Relaxed structures: LaScTiIr2

In LaScTiIr2, one Sc atom in 5 was replaced by Zr, Lu or Hf. All runs used one cell of 25 atoms, in which the atoms and the lattice relaxed.

LaScTiIr2 (I-4m2), relaxed in PBEsol:
{"group": "I-4m2", "cell": {"a": 4.253, "c": 11.281}, "sites": [["Ir", "4e", 0, 0, 0.3827], ["La", "2a", 0, 0, 0], ["Sc", "2c", 0, 0.5, 0.25], ["Ti", "2d", 0, 0.5, 0.75]]}

LaScTiIr2 (I-4m2), relaxed in r2SCAN+SOC:
{"group": "I-4m2", "cell": {"a": 4.295, "c": 11.357}, "sites": [["Ir", "4e", 0, 0, 0.3829], ["La", "2a", 0, 0, 0], ["Sc", "2c", 0, 0.5, 0.25], ["Ti", "2d", 0, 0.5, 0.75]]}

LaScTiIr2 (I-4m2), relaxed in HSE06:
{"group": "I-4m2", "cell": {"a": 4.274, "c": 11.421}, "sites": [["Ir", "4e", 0, 0, 0.3821], ["La", "2a", 0, 0, 0], ["Sc", "2c", 0, 0.5, 0.25], ["Ti", "2d", 0, 0.5, 0.75]]}

Zr substituting for Sc in LaScTiIr2 (I-4m2), 1 in 5, relaxed in r2SCAN:
{"group": "I-4", "cell": {"a": 9.661, "c": 11.3}, "sites": [["Ir", "4e", 0, 0, 0.3816], ["Ir", "8g", 0.0986, 0.6999, 0.117], ["Ir", "8g", 0.1002, 0.6984, 0.8808], ["La", "2a", 0, 0, 0], ["La", "8g", 0.1003, 0.7015, 0.4993], ["Sc", "8g", 0.101, 0.2013, 0.2507], ["Ti", "2c", 0, 0.5, 0.25], ["Ti", "8g", 0.1004, 0.1967, 0.7512], ["Zr", "2d", 0, 0.5, 0.75]]}

Zr substituting for Sc in LaScTiIr2 (I-4m2), 1 in 5, relaxed in PBEsol:
{"group": "I-4", "cell": {"a": 9.576, "c": 11.188}, "sites": [["Ir", "4e", 0, 0, 0.382], ["Ir", "8g", 0.0986, 0.6999, 0.1168], ["Ir", "8g", 0.1003, 0.6987, 0.8812], ["La", "2a", 0, 0, 0], ["La", "8g", 0.1003, 0.7013, 0.4993], ["Sc", "8g", 0.1009, 0.2012, 0.2508], ["Ti", "2c", 0, 0.5, 0.25], ["Ti", "8g", 0.1005, 0.1968, 0.7512], ["Zr", "2d", 0, 0.5, 0.75]]}

Zr substituting for Sc in LaScTiIr2 (I-4m2), 1 in 5, relaxed in r2SCAN+SOC:
{"group": "I-4", "cell": {"a": 9.666, "c": 11.27}, "sites": [["Ir", "4e", 0, 0, 0.3823], ["Ir", "8g", 0.0988, 0.7001, 0.1167], ["Ir", "8g", 0.1, 0.6984, 0.8819], ["La", "2a", 0, 0, 0], ["La", "8g", 0.1002, 0.7013, 0.4992], ["Sc", "8g", 0.1009, 0.201, 0.2506], ["Ti", "2c", 0, 0.5, 0.25], ["Ti", "8g", 0.1004, 0.197, 0.751], ["Zr", "2d", 0, 0.5, 0.75]]}

Zr substituting for Sc in LaScTiIr2 (I-4m2), 1 in 5, relaxed in HSE06:
{"group": "I-4", "cell": {"a": 9.62, "c": 11.325}, "sites": [["Ir", "4e", 0, 0, 0.3814], ["Ir", "8g", 0.0982, 0.6996, 0.1169], ["Ir", "8g", 0.1006, 0.6982, 0.8804], ["La", "2a", 0, 0, 0], ["La", "8g", 0.1001, 0.7014, 0.4997], ["Sc", "8g", 0.1012, 0.2016, 0.2508], ["Ti", "2c", 0, 0.5, 0.25], ["Ti", "8g", 0.1, 0.1967, 0.7516], ["Zr", "2d", 0, 0.5, 0.75]]}

Lu substituting for Sc in LaScTiIr2 (I-4m2), 1 in 5, relaxed in r2SCAN:
{"group": "I-4", "cell": {"a": 9.629, "c": 11.413}, "sites": [["Ir", "4e", 0, 0, 0.3824], ["Ir", "8g", 0.0986, 0.7008, 0.1182], ["Ir", "8g", 0.1031, 0.7041, 0.884], ["La", "2a", 0, 0, 0], ["La", "8g", 0.1019, 0.7009, 0.4982], ["Lu", "2d", 0, 0.5, 0.75], ["Sc", "8g", 0.1011, 0.2008, 0.2515], ["Ti", "2c", 0, 0.5, 0.25], ["Ti", "8g", 0.1001, 0.1966, 0.7503]]}

Lu substituting for Sc in LaScTiIr2 (I-4m2), 1 in 5, relaxed in PBEsol:
{"group": "I-4", "cell": {"a": 9.543, "c": 11.302}, "sites": [["Ir", "4e", 0, 0, 0.3829], ["Ir", "8g", 0.0985, 0.701, 0.1178], ["Ir", "8g", 0.1033, 0.7044, 0.8844], ["La", "2a", 0, 0, 0], ["La", "8g", 0.1017, 0.7006, 0.4982], ["Lu", "2d", 0, 0.5, 0.75], ["Sc", "8g", 0.101, 0.2008, 0.2518], ["Ti", "2c", 0, 0.5, 0.25], ["Ti", "8g", 0.1001, 0.1967, 0.7504]]}

Lu substituting for Sc in LaScTiIr2 (I-4m2), 1 in 5, relaxed in r2SCAN+SOC:
{"group": "I-4", "cell": {"a": 9.636, "c": 11.376}, "sites": [["Ir", "4e", 0, 0, 0.383], ["Ir", "8g", 0.0989, 0.7008, 0.1177], ["Ir", "8g", 0.1027, 0.7038, 0.8847], ["La", "2a", 0, 0, 0], ["La", "8g", 0.1014, 0.7008, 0.4984], ["Lu", "2d", 0, 0.5, 0.75], ["Sc", "8g", 0.1009, 0.2006, 0.2513], ["Ti", "2c", 0, 0.5, 0.25], ["Ti", "8g", 0.1002, 0.197, 0.7502]]}

Lu substituting for Sc in LaScTiIr2 (I-4m2), 1 in 5, relaxed in HSE06:
{"group": "I-4", "cell": {"a": 9.597, "c": 11.435}, "sites": [["Ir", "4e", 0, 0, 0.3821], ["Ir", "8g", 0.0981, 0.7009, 0.1184], ["Ir", "8g", 0.1036, 0.7045, 0.884], ["La", "2a", 0, 0, 0], ["La", "8g", 0.1023, 0.701, 0.4981], ["Lu", "2d", 0, 0.5, 0.75], ["Sc", "8g", 0.1016, 0.2011, 0.2518], ["Ti", "2c", 0, 0.5, 0.25], ["Ti", "8g", 0.0999, 0.1956, 0.7506]]}

Hf substituting for Sc in LaScTiIr2 (I-4m2), 1 in 5, relaxed in r2SCAN:
{"group": "I-4", "cell": {"a": 9.647, "c": 11.313}, "sites": [["Hf", "2d", 0, 0.5, 0.75], ["Ir", "4e", 0, 0, 0.3815], ["Ir", "8g", 0.0992, 0.6998, 0.1173], ["Ir", "8g", 0.0995, 0.6976, 0.8809], ["La", "2a", 0, 0, 0], ["La", "8g", 0.0996, 0.7011, 0.4995], ["Sc", "8g", 0.1006, 0.2008, 0.2503], ["Ti", "2c", 0, 0.5, 0.25], ["Ti", "8g", 0.1002, 0.1981, 0.751]]}

Hf substituting for Sc in LaScTiIr2 (I-4m2), 1 in 5, relaxed in PBEsol:
{"group": "I-4", "cell": {"a": 9.564, "c": 11.2}, "sites": [["Hf", "2d", 0, 0.5, 0.75], ["Ir", "4e", 0, 0, 0.382], ["Ir", "8g", 0.0992, 0.7, 0.1171], ["Ir", "8g", 0.0998, 0.6981, 0.8814], ["La", "2a", 0, 0, 0], ["La", "8g", 0.0997, 0.7009, 0.4995], ["Sc", "8g", 0.1006, 0.2008, 0.2505], ["Ti", "2c", 0, 0.5, 0.25], ["Ti", "8g", 0.1003, 0.198, 0.7509]]}

Hf substituting for Sc in LaScTiIr2 (I-4m2), 1 in 5, relaxed in r2SCAN+SOC:
{"group": "I-4", "cell": {"a": 9.652, "c": 11.28}, "sites": [["Hf", "2d", 0, 0.5, 0.75], ["Ir", "4e", 0, 0, 0.3822], ["Ir", "8g", 0.0992, 0.6975, 0.8819], ["Ir", "8g", 0.0994, 0.7, 0.1169], ["La", "2a", 0, 0, 0], ["La", "8g", 0.0995, 0.701, 0.4994], ["Sc", "8g", 0.1005, 0.2006, 0.2502], ["Ti", "2c", 0, 0.5, 0.25], ["Ti", "8g", 0.1002, 0.1985, 0.7509]]}

Hf substituting for Sc in LaScTiIr2 (I-4m2), 1 in 5, relaxed in HSE06:
{"group": "I-4", "cell": {"a": 9.608, "c": 11.342}, "sites": [["Hf", "2d", 0, 0.5, 0.75], ["Ir", "4e", 0, 0, 0.3814], ["Ir", "8g", 0.0987, 0.6997, 0.1173], ["Ir", "8g", 0.1001, 0.6978, 0.8806], ["La", "2a", 0, 0, 0], ["La", "8g", 0.0996, 0.7011, 0.4997], ["Sc", "8g", 0.1008, 0.2012, 0.2506], ["Ti", "2c", 0, 0.5, 0.25], ["Ti", "8g", 0.1, 0.1978, 0.7513]]}
